Relaxed structures: Ge3Si7

The amount of As in Ge3Si7 was varied, by putting it in place of one Ge atom (site 1 of 3) in cells of 50 and 20 atoms. In each cell the atoms and the lattice relaxed.

As substituting for Ge (site 1 of 3) in Ge3Si7 (Imm2), 6.67% As, relaxed in PBEsol:
50
Lattice="7.7904 3.8912 0 -3.8947 7.7813 0 5.8425 -1.945 13.6794" pbc="T T T"
Si 0.01 1.959 1.314
Si 3.887 1.962 1.317
Si -0.009 5.822 1.314
Si 3.895 5.836 1.316
Si 3.904 9.711 1.317
Ge 0 3.891 2.71
Ge 3.907 3.898 2.706
Ge 7.743 3.891 2.687
Ge 0.048 7.781 2.687
Ge 3.883 7.775 2.706
As 1.948 0 4.16
Ge 1.954 3.887 4.151
Ge 5.835 3.899 4.192
Ge 1.956 7.774 4.192
Ge 5.837 7.785 4.151
Si 5.843 1.946 5.563
Si 1.948 1.964 5.571
Si 1.954 5.819 5.563
Si 5.837 5.853 5.563
Si 5.843 9.709 5.571
Si 3.902 1.934 6.888
Si 7.784 1.958 6.888
Si 0.01 5.846 6.883
Si 3.895 5.836 6.888
Si 7.781 5.827 6.883
Si 3.896 -0.002 8.23
Si 3.89 3.889 8.217
Si 7.789 3.893 8.23
Si 3.901 7.784 8.217
Si 7.791 7.782 8.211
Si 5.847 0.003 9.553
Si 1.946 3.892 9.55
Si 5.838 3.888 9.553
Si 9.738 3.891 9.558
Si 5.845 7.781 9.55
Si 5.843 1.946 10.884
Si 9.739 1.945 10.884
Si 1.948 5.836 10.881
Si 5.843 5.837 10.881
Si 9.737 5.838 10.884
Ge 3.897 1.941 12.274
Ge 11.685 1.945 12.275
Ge 7.789 1.95 12.274
Ge 3.895 5.836 12.27
Ge 7.791 5.838 12.275
Si 7.791 0.001 13.662
Si 3.894 3.89 13.662
Si 7.79 3.896 13.673
Si 11.686 3.886 13.673
Si 7.791 7.782 13.677

As substituting for Ge (site 1 of 3) in Ge3Si7 (Imm2), 16.7% As, relaxed in PBEsol:
20
Lattice="3.8867 -3.8847 0 -3.8959 -3.894 0 -1.9433 1.9424 -13.6671" pbc="T T T"
Si -1.95 -3.892 -12.369
Si -1.946 -0.002 -12.367
Ge -1.905 -1.947 -10.992
Ge 1.9 -1.942 -10.992
As -3.894 -1.949 -9.505
Ge -0.002 -1.945 -9.477
Si -0.004 -3.884 -8.089
Si 0 -0.005 -8.089
Si -1.95 -3.892 -6.781
Si 1.941 -3.887 -6.781
Si -1.935 -1.947 -5.452
Si 1.93 -1.942 -5.452
Si -0.007 -5.834 -4.131
Si -0.002 -1.945 -4.107
Si -3.892 -3.889 -2.796
Si -0.008 -3.894 -2.796
Ge -1.95 -3.892 -1.397
Ge 1.941 -3.887 -1.413
Si 1.94 -5.822 -0.01
Si 1.942 -1.952 -0.01
